Relaxed structures: Pb2MgF6

In Pb2MgF6, every Pb atom was replaced by Mn or Ba. Each began in the structure of Pb2MgF6, and the atoms and the lattice relaxed within its symmetry.

Ba2MgF6 (P-3m1), held on the lattice of Pb2MgF6, relaxed in PBE (Quantum ESPRESSO):
{"group": "P-3m1", "cell": {"a": 4.106, "c": 9.654}, "sites": [["Ba", "2d", "1/3", "2/3", 0.8079], ["F", "2c", 0, 0, 0.2996], ["F", "2d", "1/3", "2/3", 0.0879], ["F", "2d", "1/3", "2/3", 0.5422], ["Mg", "1b", 0, 0, 0.5]]}
